Relaxed structures: Ca4S3Se

Hydrostatic pressure was applied to Ca4S3Se. The atoms and the lattice relaxed at each pressure.

Ca4S3Se (P4/mmm), relaxed in r2SCAN (our DFT code):
{"group": "P4/mmm", "cell": {"a": 4.073, "c": 11.51}, "sites": [["Ca", "1a", 0, 0, 0], ["Ca", "1b", 0, 0, 0.5], ["Ca", "2h", 0.5, 0.5, 0.2553], ["S", "1d", 0.5, 0.5, 0.5], ["S", "2g", 0, 0, 0.2524], ["Se", "1c", 0.5, 0.5, 0]]}

Ca4S3Se (P4/mmm), relaxed in PBEsol (our DFT code):
{"group": "P4/mmm", "cell": {"a": 4.028, "c": 11.383}, "sites": [["Ca", "1a", 0, 0, 0], ["Ca", "1b", 0, 0, 0.5], ["Ca", "2h", 0.5, 0.5, 0.2553], ["S", "1d", 0.5, 0.5, 0.5], ["S", "2g", 0, 0, 0.2522], ["Se", "1c", 0.5, 0.5, 0]]}

Ca4S3Se (P4/mmm), relaxed in WC (GPAW):
{"group": "P4/mmm", "cell": {"a": 4.033, "c": 11.397}, "sites": [["Ca", "1a", 0, 0, 0], ["Ca", "1b", 0, 0, 0.5], ["Ca", "2h", 0.5, 0.5, 0.2553], ["S", "1d", 0.5, 0.5, 0.5], ["S", "2g", 0, 0, 0.2522], ["Se", "1c", 0.5, 0.5, 0]]}

Ca4S3Se (P4/mmm), relaxed in r2SCAN+SOC (our DFT code):
{"group": "P4/mmm", "cell": {"a": 4.073, "c": 11.51}, "sites": [["Ca", "1a", 0, 0, 0], ["Ca", "1b", 0, 0, 0.5], ["Ca", "2h", 0.5, 0.5, 0.2553], ["S", "1d", 0.5, 0.5, 0.5], ["S", "2g", 0, 0, 0.2524], ["Se", "1c", 0.5, 0.5, 0]]}

Ca4S3Se (P4/mmm), relaxed in TM (VASP):
{"group": "P4/mmm", "cell": {"a": 4.057, "c": 11.467}, "sites": [["Ca", "1a", 0, 0, 0], ["Ca", "1b", 0, 0, 0.5], ["Ca", "2h", 0.5, 0.5, 0.2554], ["S", "1d", 0.5, 0.5, 0.5], ["S", "2g", 0, 0, 0.2521], ["Se", "1c", 0.5, 0.5, 0]]}

Ca4S3Se (P4/mmm), relaxed in HISS (our DFT code):
{"group": "P4/mmm", "cell": {"a": 4.072, "c": 11.507}, "sites": [["Ca", "1a", 0, 0, 0], ["Ca", "1b", 0, 0, 0.5], ["Ca", "2h", 0.5, 0.5, 0.2554], ["S", "1d", 0.5, 0.5, 0.5], ["S", "2g", 0, 0, 0.2525], ["Se", "1c", 0.5, 0.5, 0]]}

Ca4S3Se (P4/mmm), relaxed in HSE06 (our DFT code):
{"group": "P4/mmm", "cell": {"a": 4.076, "c": 11.518}, "sites": [["Ca", "1a", 0, 0, 0], ["Ca", "1b", 0, 0, 0.5], ["Ca", "2h", 0.5, 0.5, 0.2555], ["S", "1d", 0.5, 0.5, 0.5], ["S", "2g", 0, 0, 0.2524], ["Se", "1c", 0.5, 0.5, 0]]}

Ca4S3Se (P4/mmm), relaxed in LDA (CP2K):
{"group": "P4/mmm", "cell": {"a": 3.998, "c": 11.296}, "sites": [["Ca", "1a", 0, 0, 0], ["Ca", "1b", 0, 0, 0.5], ["Ca", "2h", 0.5, 0.5, 0.2549], ["S", "1d", 0.5, 0.5, 0.5], ["S", "2g", 0, 0, 0.2519], ["Se", "1c", 0.5, 0.5, 0]]}

Ca4S3Se (P4/mmm), at 0.5 GPa, relaxed in r2SCAN (our DFT code):
{"group": "P4/mmm", "cell": {"a": 4.062, "c": 11.479}, "sites": [["Ca", "1a", 0, 0, 0], ["Ca", "1b", 0, 0, 0.5], ["Ca", "2h", 0.5, 0.5, 0.2552], ["S", "1d", 0.5, 0.5, 0.5], ["S", "2g", 0, 0, 0.2523], ["Se", "1c", 0.5, 0.5, 0]]}

Ca4S3Se (P4/mmm), at 0.5 GPa, relaxed in PBEsol (our DFT code):
{"group": "P4/mmm", "cell": {"a": 4.017, "c": 11.351}, "sites": [["Ca", "1a", 0, 0, 0], ["Ca", "1b", 0, 0, 0.5], ["Ca", "2h", 0.5, 0.5, 0.2552], ["S", "1d", 0.5, 0.5, 0.5], ["S", "2g", 0, 0, 0.2521], ["Se", "1c", 0.5, 0.5, 0]]}

Ca4S3Se (P4/mmm), at 0.5 GPa, relaxed in WC (GPAW):
{"group": "P4/mmm", "cell": {"a": 4.022, "c": 11.366}, "sites": [["Ca", "1a", 0, 0, 0], ["Ca", "1b", 0, 0, 0.5], ["Ca", "2h", 0.5, 0.5, 0.2552], ["S", "1d", 0.5, 0.5, 0.5], ["S", "2g", 0, 0, 0.2521], ["Se", "1c", 0.5, 0.5, 0]]}

Ca4S3Se (P4/mmm), at 0.5 GPa, relaxed in r2SCAN+SOC (our DFT code):
{"group": "P4/mmm", "cell": {"a": 4.062, "c": 11.478}, "sites": [["Ca", "1a", 0, 0, 0], ["Ca", "1b", 0, 0, 0.5], ["Ca", "2h", 0.5, 0.5, 0.2552], ["S", "1d", 0.5, 0.5, 0.5], ["S", "2g", 0, 0, 0.2523], ["Se", "1c", 0.5, 0.5, 0]]}

Ca4S3Se (P4/mmm), at 0.5 GPa, relaxed in TM (VASP):
{"group": "P4/mmm", "cell": {"a": 4.047, "c": 11.433}, "sites": [["Ca", "1a", 0, 0, 0], ["Ca", "1b", 0, 0, 0.5], ["Ca", "2h", 0.5, 0.5, 0.2552], ["S", "1d", 0.5, 0.5, 0.5], ["S", "2g", 0, 0, 0.2521], ["Se", "1c", 0.5, 0.5, 0]]}

Ca4S3Se (P4/mmm), at 0.5 GPa, relaxed in HISS (our DFT code):
{"group": "P4/mmm", "cell": {"a": 4.061, "c": 11.476}, "sites": [["Ca", "1a", 0, 0, 0], ["Ca", "1b", 0, 0, 0.5], ["Ca", "2h", 0.5, 0.5, 0.2554], ["S", "1d", 0.5, 0.5, 0.5], ["S", "2g", 0, 0, 0.2524], ["Se", "1c", 0.5, 0.5, 0]]}

Ca4S3Se (P4/mmm), at 0.5 GPa, relaxed in HSE06 (our DFT code):
{"group": "P4/mmm", "cell": {"a": 4.064, "c": 11.484}, "sites": [["Ca", "1a", 0, 0, 0], ["Ca", "1b", 0, 0, 0.5], ["Ca", "2h", 0.5, 0.5, 0.2554], ["S", "1d", 0.5, 0.5, 0.5], ["S", "2g", 0, 0, 0.2524], ["Se", "1c", 0.5, 0.5, 0]]}

Ca4S3Se (P4/mmm), at 0.5 GPa, relaxed in LDA (CP2K):
{"group": "P4/mmm", "cell": {"a": 3.987, "c": 11.266}, "sites": [["Ca", "1a", 0, 0, 0], ["Ca", "1b", 0, 0, 0.5], ["Ca", "2h", 0.5, 0.5, 0.2549], ["S", "1d", 0.5, 0.5, 0.5], ["S", "2g", 0, 0, 0.2518], ["Se", "1c", 0.5, 0.5, 0]]}

Ca4S3Se (P4/mmm), at 1 GPa, relaxed in r2SCAN (our DFT code):
{"group": "P4/mmm", "cell": {"a": 4.051, "c": 11.448}, "sites": [["Ca", "1a", 0, 0, 0], ["Ca", "1b", 0, 0, 0.5], ["Ca", "2h", 0.5, 0.5, 0.2552], ["S", "1d", 0.5, 0.5, 0.5], ["S", "2g", 0, 0, 0.2522], ["Se", "1c", 0.5, 0.5, 0]]}

Ca4S3Se (P4/mmm), at 1 GPa, relaxed in PBEsol (our DFT code):
{"group": "P4/mmm", "cell": {"a": 4.006, "c": 11.321}, "sites": [["Ca", "1a", 0, 0, 0], ["Ca", "1b", 0, 0, 0.5], ["Ca", "2h", 0.5, 0.5, 0.2552], ["S", "1d", 0.5, 0.5, 0.5], ["S", "2g", 0, 0, 0.252], ["Se", "1c", 0.5, 0.5, 0]]}

Ca4S3Se (P4/mmm), at 1 GPa, relaxed in WC (GPAW):
{"group": "P4/mmm", "cell": {"a": 4.011, "c": 11.335}, "sites": [["Ca", "1a", 0, 0, 0], ["Ca", "1b", 0, 0, 0.5], ["Ca", "2h", 0.5, 0.5, 0.2552], ["S", "1d", 0.5, 0.5, 0.5], ["S", "2g", 0, 0, 0.252], ["Se", "1c", 0.5, 0.5, 0]]}

Ca4S3Se (P4/mmm), at 1 GPa, relaxed in r2SCAN+SOC (our DFT code):
{"group": "P4/mmm", "cell": {"a": 4.051, "c": 11.447}, "sites": [["Ca", "1a", 0, 0, 0], ["Ca", "1b", 0, 0, 0.5], ["Ca", "2h", 0.5, 0.5, 0.2552], ["S", "1d", 0.5, 0.5, 0.5], ["S", "2g", 0, 0, 0.2522], ["Se", "1c", 0.5, 0.5, 0]]}

Ca4S3Se (P4/mmm), at 1 GPa, relaxed in TM (VASP):
{"group": "P4/mmm", "cell": {"a": 4.036, "c": 11.404}, "sites": [["Ca", "1a", 0, 0, 0], ["Ca", "1b", 0, 0, 0.5], ["Ca", "2h", 0.5, 0.5, 0.255], ["S", "1d", 0.5, 0.5, 0.5], ["S", "2g", 0, 0, 0.2519], ["Se", "1c", 0.5, 0.5, 0]]}

Ca4S3Se (P4/mmm), at 1 GPa, relaxed in HISS (our DFT code):
{"group": "P4/mmm", "cell": {"a": 4.05, "c": 11.445}, "sites": [["Ca", "1a", 0, 0, 0], ["Ca", "1b", 0, 0, 0.5], ["Ca", "2h", 0.5, 0.5, 0.2553], ["S", "1d", 0.5, 0.5, 0.5], ["S", "2g", 0, 0, 0.2524], ["Se", "1c", 0.5, 0.5, 0]]}

Ca4S3Se (P4/mmm), at 1 GPa, relaxed in HSE06 (our DFT code):
{"group": "P4/mmm", "cell": {"a": 4.053, "c": 11.453}, "sites": [["Ca", "1a", 0, 0, 0], ["Ca", "1b", 0, 0, 0.5], ["Ca", "2h", 0.5, 0.5, 0.2553], ["S", "1d", 0.5, 0.5, 0.5], ["S", "2g", 0, 0, 0.2523], ["Se", "1c", 0.5, 0.5, 0]]}

Ca4S3Se (P4/mmm), at 1 GPa, relaxed in LDA (CP2K):
{"group": "P4/mmm", "cell": {"a": 3.977, "c": 11.238}, "sites": [["Ca", "1a", 0, 0, 0], ["Ca", "1b", 0, 0, 0.5], ["Ca", "2h", 0.5, 0.5, 0.2548], ["S", "1d", 0.5, 0.5, 0.5], ["S", "2g", 0, 0, 0.2518], ["Se", "1c", 0.5, 0.5, 0]]}

Ca4S3Se (P4/mmm), at 1.5 GPa, relaxed in r2SCAN (our DFT code):
{"group": "P4/mmm", "cell": {"a": 4.04, "c": 11.418}, "sites": [["Ca", "1a", 0, 0, 0], ["Ca", "1b", 0, 0, 0.5], ["Ca", "2h", 0.5, 0.5, 0.2551], ["S", "1d", 0.5, 0.5, 0.5], ["S", "2g", 0, 0, 0.2522], ["Se", "1c", 0.5, 0.5, 0]]}

Ca4S3Se (P4/mmm), at 1.5 GPa, relaxed in PBEsol (our DFT code):
{"group": "P4/mmm", "cell": {"a": 3.996, "c": 11.292}, "sites": [["Ca", "1a", 0, 0, 0], ["Ca", "1b", 0, 0, 0.5], ["Ca", "2h", 0.5, 0.5, 0.2551], ["S", "1d", 0.5, 0.5, 0.5], ["S", "2g", 0, 0, 0.252], ["Se", "1c", 0.5, 0.5, 0]]}

Ca4S3Se (P4/mmm), at 1.5 GPa, relaxed in WC (GPAW):
{"group": "P4/mmm", "cell": {"a": 4.001, "c": 11.306}, "sites": [["Ca", "1a", 0, 0, 0], ["Ca", "1b", 0, 0, 0.5], ["Ca", "2h", 0.5, 0.5, 0.2551], ["S", "1d", 0.5, 0.5, 0.5], ["S", "2g", 0, 0, 0.252], ["Se", "1c", 0.5, 0.5, 0]]}

Ca4S3Se (P4/mmm), at 1.5 GPa, relaxed in r2SCAN+SOC (our DFT code):
{"group": "P4/mmm", "cell": {"a": 4.04, "c": 11.417}, "sites": [["Ca", "1a", 0, 0, 0], ["Ca", "1b", 0, 0, 0.5], ["Ca", "2h", 0.5, 0.5, 0.2551], ["S", "1d", 0.5, 0.5, 0.5], ["S", "2g", 0, 0, 0.2522], ["Se", "1c", 0.5, 0.5, 0]]}

Ca4S3Se (P4/mmm), at 1.5 GPa, relaxed in TM (VASP):
{"group": "P4/mmm", "cell": {"a": 4.026, "c": 11.373}, "sites": [["Ca", "1a", 0, 0, 0], ["Ca", "1b", 0, 0, 0.5], ["Ca", "2h", 0.5, 0.5, 0.2551], ["S", "1d", 0.5, 0.5, 0.5], ["S", "2g", 0, 0, 0.2519], ["Se", "1c", 0.5, 0.5, 0]]}

Ca4S3Se (P4/mmm), at 1.5 GPa, relaxed in HISS (our DFT code):
{"group": "P4/mmm", "cell": {"a": 4.039, "c": 11.415}, "sites": [["Ca", "1a", 0, 0, 0], ["Ca", "1b", 0, 0, 0.5], ["Ca", "2h", 0.5, 0.5, 0.2553], ["S", "1d", 0.5, 0.5, 0.5], ["S", "2g", 0, 0, 0.2523], ["Se", "1c", 0.5, 0.5, 0]]}

Ca4S3Se (P4/mmm), at 1.5 GPa, relaxed in HSE06 (our DFT code):
{"group": "P4/mmm", "cell": {"a": 4.042, "c": 11.422}, "sites": [["Ca", "1a", 0, 0, 0], ["Ca", "1b", 0, 0, 0.5], ["Ca", "2h", 0.5, 0.5, 0.2553], ["S", "1d", 0.5, 0.5, 0.5], ["S", "2g", 0, 0, 0.2522], ["Se", "1c", 0.5, 0.5, 0]]}

Ca4S3Se (P4/mmm), at 1.5 GPa, relaxed in LDA (CP2K):
{"group": "P4/mmm", "cell": {"a": 3.968, "c": 11.211}, "sites": [["Ca", "1a", 0, 0, 0], ["Ca", "1b", 0, 0, 0.5], ["Ca", "2h", 0.5, 0.5, 0.2548], ["S", "1d", 0.5, 0.5, 0.5], ["S", "2g", 0, 0, 0.2517], ["Se", "1c", 0.5, 0.5, 0]]}
